Relaxed structures: TiN

In TiN, every Ti atom was replaced by Zr, Nb or Mo. Each began in the structure of TiN, and the atoms and the lattice relaxed within its symmetry.

TiN (R3m), relaxed in optB88-vdW (VASP):
{"group": "R3m", "cell": {"a": 2.953, "c": 15.403}, "sites": [["N", "3a", 0, 0, 0.4192], ["N", "3a", 0, 0, 0.5914], ["Ti", "3a", 0, 0, 0.0002], ["Ti", "3a", 0, 0, 0.1764]]}

TiN (R3m), relaxed in r2SCAN+SOC (our DFT code):
{"group": "R3m", "cell": {"a": 2.944, "c": 15.336}, "sites": [["N", "3a", 0, 0, 0.4082], ["N", "3a", 0, 0, 0.581], ["Ti", "3a", 0, 0, 0.8236], ["Ti", "3a", 0, 0, 0.9999]]}

TiN (R3m), relaxed in r2SCAN-L (VASP):
{"group": "R3m", "cell": {"a": 2.95, "c": 15.378}, "sites": [["N", "3a", 0, 0, 0.4082], ["N", "3a", 0, 0, 0.581], ["Ti", "3a", 0, 0, 0.8237], ["Ti", "3a", 0, 0, 0.9999]]}

TiN (R3m), relaxed in HSE06 (our DFT code):
{"group": "R3m", "cell": {"a": 2.93, "c": 15.229}, "sites": [["N", "3a", 0, 0, 0.4078], ["N", "3a", 0, 0, 0.5812], ["Ti", "3a", 0, 0, 0.0003], ["Ti", "3a", 0, 0, 0.8235]]}

ZrN (R3m), relaxed in r2SCAN (our DFT code):
{"group": "R3m", "cell": {"a": 3.199, "c": 16.635}, "sites": [["N", "3a", 0, 0, 0.4074], ["N", "3a", 0, 0, 0.5813], ["Zr", "3a", 0, 0, 0.0005], ["Zr", "3a", 0, 0, 0.8236]]}

ZrN (R3m), relaxed in PBEsol (our DFT code):
{"group": "R3m", "cell": {"a": 3.171, "c": 16.543}, "sites": [["N", "3a", 0, 0, 0.4196], ["N", "3a", 0, 0, 0.5913], ["Zr", "3a", 0, 0, 0.1765], ["Zr", "3a", 0, 0, 0.9997]]}

ZrN (R3m), relaxed in optB88-vdW (VASP):
{"group": "R3m", "cell": {"a": 3.203, "c": 16.705}, "sites": [["N", "3a", 0, 0, 0.4191], ["N", "3a", 0, 0, 0.592], ["Zr", "3a", 0, 0, 0.1764], ["Zr", "3a", 0, 0, 0.9998]]}

ZrN (R3m), relaxed in r2SCAN+SOC (our DFT code):
{"group": "R3m", "cell": {"a": 3.199, "c": 16.633}, "sites": [["N", "3a", 0, 0, 0.4074], ["N", "3a", 0, 0, 0.5813], ["Zr", "3a", 0, 0, 0.0005], ["Zr", "3a", 0, 0, 0.8236]]}

ZrN (R3m), relaxed in r2SCAN-L (VASP):
{"group": "R3m", "cell": {"a": 3.202, "c": 16.668}, "sites": [["N", "3a", 0, 0, 0.4187], ["N", "3a", 0, 0, 0.5926], ["Zr", "3a", 0, 0, 0.1763], ["Zr", "3a", 0, 0, 0.9996]]}

ZrN (R3m), relaxed in HSE06 (our DFT code):
{"group": "R3m", "cell": {"a": 3.185, "c": 16.535}, "sites": [["N", "3a", 0, 0, 0.4188], ["N", "3a", 0, 0, 0.5926], ["Zr", "3a", 0, 0, 0.1765], ["Zr", "3a", 0, 0, 0.9993]]}

NbN (R3m), relaxed in r2SCAN (our DFT code):
{"group": "R3m", "cell": {"a": 2.967, "c": 17.007}, "sites": [["N", "3a", 0, 0, 0.4137], ["N", "3a", 0, 0, 0.5764], ["Nb", "3a", 0, 0, 0.8273], ["Nb", "3a", 0, 0, 0.9954]]}

NbN (R3m), relaxed in PBEsol (our DFT code):
{"group": "R3m", "cell": {"a": 2.951, "c": 16.846}, "sites": [["N", "3a", 0, 0, 0.4138], ["N", "3a", 0, 0, 0.5763], ["Nb", "3a", 0, 0, 0.827], ["Nb", "3a", 0, 0, 0.9958]]}

NbN (R3m), relaxed in optB88-vdW (VASP):
{"group": "R3m", "cell": {"a": 2.976, "c": 17.049}, "sites": [["N", "3a", 0, 0, 0.4137], ["N", "3a", 0, 0, 0.5764], ["Nb", "3a", 0, 0, 0.8272], ["Nb", "3a", 0, 0, 0.9955]]}

NbN (R3m), relaxed in r2SCAN+SOC (our DFT code):
{"group": "R3m", "cell": {"a": 2.966, "c": 17.014}, "sites": [["N", "3a", 0, 0, 0.4137], ["N", "3a", 0, 0, 0.5764], ["Nb", "3a", 0, 0, 0.8273], ["Nb", "3a", 0, 0, 0.9953]]}

NbN (R3m), relaxed in r2SCAN-L (VASP):
{"group": "R3m", "cell": {"a": 2.972, "c": 17.056}, "sites": [["N", "3a", 0, 0, 0.4237], ["N", "3a", 0, 0, 0.5863], ["Nb", "3a", 0, 0, 0.0045], ["Nb", "3a", 0, 0, 0.1727]]}

NbN (R3m), relaxed in HSE06 (our DFT code):
{"group": "R3m", "cell": {"a": 2.947, "c": 16.9}, "sites": [["N", "3a", 0, 0, 0.4139], ["N", "3a", 0, 0, 0.5763], ["Nb", "3a", 0, 0, 0.8272], ["Nb", "3a", 0, 0, 0.9955]]}

MoN (R3m), relaxed in r2SCAN (our DFT code):
{"group": "R3m", "cell": {"a": 2.847, "c": 17.069}, "sites": [["Mo", "3a", 0, 0, 0.8288], ["Mo", "3a", 0, 0, 0.9946], ["N", "3a", 0, 0, 0.4155], ["N", "3a", 0, 0, 0.5739]]}

MoN (R3m), relaxed in PBEsol (our DFT code):
{"group": "R3m", "cell": {"a": 2.837, "c": 16.868}, "sites": [["Mo", "3a", 0, 0, 0.005], ["Mo", "3a", 0, 0, 0.1713], ["N", "3a", 0, 0, 0.4256], ["N", "3a", 0, 0, 0.5853]]}

MoN (R3m), relaxed in optB88-vdW (VASP):
{"group": "R3m", "cell": {"a": 2.867, "c": 17.107}, "sites": [["Mo", "3a", 0, 0, 0.0052], ["Mo", "3a", 0, 0, 0.1712], ["N", "3a", 0, 0, 0.4257], ["N", "3a", 0, 0, 0.585]]}

MoN (R3m), relaxed in r2SCAN+SOC (our DFT code):
{"group": "R3m", "cell": {"a": 2.847, "c": 17.071}, "sites": [["Mo", "3a", 0, 0, 0.0054], ["Mo", "3a", 0, 0, 0.1712], ["N", "3a", 0, 0, 0.4261], ["N", "3a", 0, 0, 0.5845]]}

MoN (R3m), relaxed in r2SCAN-L (VASP):
{"group": "R3m", "cell": {"a": 2.859, "c": 17.141}, "sites": [["Mo", "3a", 0, 0, 0.8288], ["Mo", "3a", 0, 0, 0.9947], ["N", "3a", 0, 0, 0.4154], ["N", "3a", 0, 0, 0.5739]]}

MoN (R3m), relaxed in HSE06 (our DFT code):
{"group": "R3m", "cell": {"a": 2.824, "c": 16.952}, "sites": [["Mo", "3a", 0, 0, 0.0055], ["Mo", "3a", 0, 0, 0.1714], ["N", "3a", 0, 0, 0.4262], ["N", "3a", 0, 0, 0.5841]]}

MoN (R3m), held on the lattice of TiN, relaxed in r2SCAN (our DFT code):
{"group": "R3m", "cell": {"a": 2.944, "c": 15.337}, "sites": [["Mo", "3a", 0, 0, 0.8284], ["Mo", "3a", 0, 0, 0.9958], ["N", "3a", 0, 0, 0.4126], ["N", "3a", 0, 0, 0.576]]}

MoN (R3m), held on the lattice of TiN, relaxed in PBEsol (our DFT code):
{"group": "R3m", "cell": {"a": 2.923, "c": 15.255}, "sites": [["Mo", "3a", 0, 0, 0.8279], ["Mo", "3a", 0, 0, 0.9964], ["N", "3a", 0, 0, 0.4127], ["N", "3a", 0, 0, 0.5758]]}

MoN (R3m), held on the lattice of TiN, relaxed in optB88-vdW (VASP):
{"group": "R3m", "cell": {"a": 2.953, "c": 15.403}, "sites": [["Mo", "3a", 0, 0, 0.8281], ["Mo", "3a", 0, 0, 0.9961], ["N", "3a", 0, 0, 0.4126], ["N", "3a", 0, 0, 0.576]]}

MoN (R3m), held on the lattice of TiN, relaxed in r2SCAN+SOC (our DFT code):
{"group": "R3m", "cell": {"a": 2.944, "c": 15.336}, "sites": [["Mo", "3a", 0, 0, 0.0043], ["Mo", "3a", 0, 0, 0.1716], ["N", "3a", 0, 0, 0.424], ["N", "3a", 0, 0, 0.5874]]}

MoN (R3m), held on the lattice of TiN, relaxed in r2SCAN-L (VASP):
{"group": "R3m", "cell": {"a": 2.95, "c": 15.378}, "sites": [["Mo", "3a", 0, 0, 0.8283], ["Mo", "3a", 0, 0, 0.9958], ["N", "3a", 0, 0, 0.4127], ["N", "3a", 0, 0, 0.576]]}

MoN (R3m), held on the lattice of TiN, relaxed in HSE06 (our DFT code):
{"group": "R3m", "cell": {"a": 2.93, "c": 15.231}, "sites": [["Mo", "3a", 0, 0, 0.0042], ["Mo", "3a", 0, 0, 0.1717], ["N", "3a", 0, 0, 0.4244], ["N", "3a", 0, 0, 0.5869]]}
